Computed properties of SiGeC4N8 (P-43m)

This crystal was modelled from SiC2N4 (Pn-3m) by replacing 50% of the Si by Ge in an ordered pattern.

How was it computed?
The geometry is from PBE (VASP, 520 eV cutoff) under symmetry constraints. Single-point runs followed with the hybrid HSE06@PBE (GPAW). Values from the machine-learned potential PET-OMAD-S follow a separate relaxation.

Computing times, on virtual CPUs of a shared server
Method | k-points | One run
PBE (VASP) | 4×4×4 | not given
r2SCAN (VASP) | 4×4×4 | not given
HSE06@PBE (GPAW) | 2×2×2 | 77 s on 4 CPUs
PET-OMAD-S | n/a | under 1 s on 1 CPU
One run is the wall time to compute the 14-atom cell from scratch, at fixed geometry with those k-points, plus any analysis of its bands, orbitals and charges, which differs between methods.

A machine-learned potential finds that this structure, once disturbed, distorts and gains at least 23 meV per atom. The formation energy's elemental references include diamond-cubic C.

Where are the atoms?
The crystal is cubic (P-43m). Its primitive cell in extended XYZ format, in Å:
14
Lattice="6.7926 0 0 0 6.7926 0 0 0 6.7926" pbc="T T T"
C 5.121 1.671 1.671
C 1.671 1.671 5.121
C 5.121 5.121 5.121
C 1.671 5.121 1.671
N 0.973 5.82 0.973
N 4.424 4.424 4.424
N 5.82 5.82 5.82
N 2.369 4.424 2.369
N 2.369 2.369 4.424
N 4.424 2.369 2.369
N 0.973 0.973 5.82
N 5.82 0.973 0.973
Ge 3.396 3.396 3.396
Si 0 0 0

What is known of its stability?
At 0 K, PBE finds it unstable against strain.

What does the calculation predict?
Property | Method and value
Band gap (eV) | PBE gives 4.40, HSE06@PBE gives 5.54
Formation energy (eV/atom) | PBE gives −0.009, PET-OMAD-S gives −0.021
Volume per atom (Å³) | PBE gives 22.39, PET-OMAD-S gives 22.18
Mean static permittivity | PBE gives 4.9
Mean electronic permittivity | PBE gives 2.51

In PBE the gap is nearly direct; the valence edge is mainly N p.